Computed properties of TiVSn2O8 (Immm)

This crystal was derived from VSnO4 (Cmmm) by replacing 50% of the V by Ti in an ordered pattern.

Our DFT code relaxed the cell in HSE06, with our DFT code's soft PAW datasets, plane waves to 420 eV, Gaussian smearing of 0.02 eV. That geometry also served for PBEsol+SOC (VASP). A copy was also relaxed with r2SCAN (our DFT code).

Computing times, on virtual CPUs of a shared Intel Xeon server
Method | k-points | One run
HSE06 (our DFT code) | 5×5×5 | 2.7 min on 4 CPUs
r2SCAN (our DFT code) | 5×5×5 | 1.9 min on 1 CPU
PBEsol+SOC (VASP) | 5×5×5 | not given
r2SCAN+D3(BJ)-ATM (our DFT code) | 5×5×5 | 73 s on 1 CPU
mBEEF (VASP) | 5×5×5 | not given
PBE0 (our DFT code) | 3×3×3 | 3 min on 1 CPU
PBEsol+DMFT (w2dynamics) | 8×8×8 | not given
One run is the wall time to compute the 12-atom cell from scratch, at fixed geometry with those k-points, plus any analysis of its bands, orbitals and charges, which differs between methods. Semilocal runs correct the energies, forces and stresses of PBE0 (our DFT code) for a coarse k-mesh, and a single run's time leaves them out. DMFT's k-points and times are for primitive cells, which can have fewer atoms, and one run covers its bands and all the iterations of its loop.

Bulk TiVSn2O8 was computed with parallel spins. At its relaxed geometry under PBEsol, the lower of two antiparallel starts ends within 15 meV per magnetic atom, so the true order is left open.

The crystal is orthorhombic (Immm). Its primitive cell in extended XYZ format, in Å:
12
Lattice="3.2633 -3.2845 3.0748 3.2633 3.2845 3.0748 -3.2633 3.2845 3.0748" pbc="T T T"
O 1.328 0 1.537
O 1.36 0 4.612
O 1.936 3.285 4.612
O 1.904 3.285 7.687
O 0 2.06 3.073
O 3.263 -1.225 3.077
O 3.263 1.225 6.148
O 3.263 1.225 3.077
Ti 0 3.285 4.612
V 3.263 0 4.612
Sn 0 0 0.006
Sn 0 0 3.069

At 0 K, HSE06 finds it unstable, with imaginary vibration at the zone centre (down to 38i cm⁻¹).

Band gap (eV): HSE06 gives 3.00, r2SCAN gives 0.86, PBEsol+SOC gives 0.17
Formation energy (eV/atom): HSE06 gives −2.259, r2SCAN gives −2.388
Spin moment per atom (μB): HSE06 gives 0.08, r2SCAN gives 0.08, PBEsol+SOC gives 0.08
Volume per atom (Å³): HSE06 gives 10.99, r2SCAN gives 11.09

PBE0 typically makes a semiconductor's gap 0.5 eV too wide. The hybrid PBE0 in our DFT code disagrees on the band gap, giving 3.84 eV. Dynamical mean-field theory (PBEsol+DMFT in w2dynamics; U = 5.8 eV and J = 0.64 eV on V d; a static U of 8 eV on O p) describes the paramagnet at 600 K. Such results depend on U and J, and a gap is typically 0.6 eV off. The paramagnet is an insulator, whose states are 82% V d just below the gap and 83% just above. It has a gap of about 0.5 eV and unscreened d moments of up to 1.0 μB.